Computed properties of NbVCrCo (I4/mmm)

This crystal was derived from V2CrCo (P4/mmm) by replacing 50% of the V by Nb in an ordered pattern.

We optimised the atoms and lattice with plane-wave r2SCAN in our DFT code, keeping the symmetry. We then ran LDA (VASP) on the result. For comparison we relaxed it with PBEsol (our DFT code) and the machine-learned potential PET-OMat-S.

Computing times, on virtual CPUs of a shared AMD EPYC server
Method | k-points | One run
r2SCAN (our DFT code) | 9×9×9 | 2.9 min on 1 CPU
PBEsol (our DFT code) | 9×9×9 | 92 s on 1 CPU
LDA (VASP) | 9×9×9 | not given
r2SCAN+rVV10 (our DFT code) | 9×9×9 | 1.7 min on 1 CPU
PET-OMat-S | n/a | under 1 s on 1 CPU
PBEsol+DMFT (w2dynamics) | 10×10×10 | not given
One run is the wall time to compute the 8-atom cell from scratch, at fixed geometry with those k-points, plus any analysis of its bands, orbitals and charges, which differs between methods. DMFT's k-points and times are for primitive cells, which can have fewer atoms, and one run covers its bands and all the iterations of its loop.

r2SCAN tends to overstate a metal's moments. The density of states is a broadened average over interpolated bands, and can be 20% or more from the value at the Fermi level itself. The spins were started parallel, and another order may lie lower.

The crystal is tetragonal (I4/mmm). Its primitive cell in fractional coordinates:
a, b, c = 4.272, 4.272, 6.678 Å; α, β, γ = 108.66°, 108.66°, 90°
Nb 0.1245 0.1245 0.2489
Nb 0.3755 0.3755 0.7511
V 0.6247 0.6247 0.2494
V 0.8753 0.8753 0.7506
Cr 0 0.5 0
Cr 0.5 0 0
Co 0.25 0.75 0.5
Co 0.75 0.25 0.5

Property | Method and value
Formation energy (eV/atom) | PBEsol gives −0.037, PET-OMat-S gives −0.019
Spin moment per atom (μB) | PBEsol gives 0.21, LDA gives 0.00
Volume per atom (Å³) | PBEsol gives 12.95, PET-OMat-S gives 13.50
Bulk modulus (GPa) | PBEsol gives 215, PET-OMat-S gives 191
Density of states within 0.4 eV of E_F (states/eV per atom) | PBEsol gives 0.98, LDA gives 1.18
Shear modulus (GPa) | PBEsol gives 63, PET-OMat-S gives 57

The hybrid HSE06 in our DFT code has no result, as its electronic state failed the program's own checks. The hybrid HISS in our DFT code has no result, as its electronic state failed the program's own checks. Dynamical mean-field theory (PBEsol+DMFT in w2dynamics; U = 7.3 eV and J = 0.88 eV on Co d; U = 4.5 eV and J = 0.7 eV on Cr d; U = 3 eV and J = 0.48 eV on Nb d; U = 4.9 eV and J = 0.64 eV on V d) describes the paramagnet at 600 K. Such results depend on U and J. The paramagnet is a Fermi liquid. It has a mass enhancement of 1.6 and no large unscreened d moment.

At 0 K, PBEsol finds no imaginary vibration at the zone centre. Its r2SCAN energy of mixing from V2CrCo and Nb2CrCo in the P4/mmm structure is −18 meV/atom.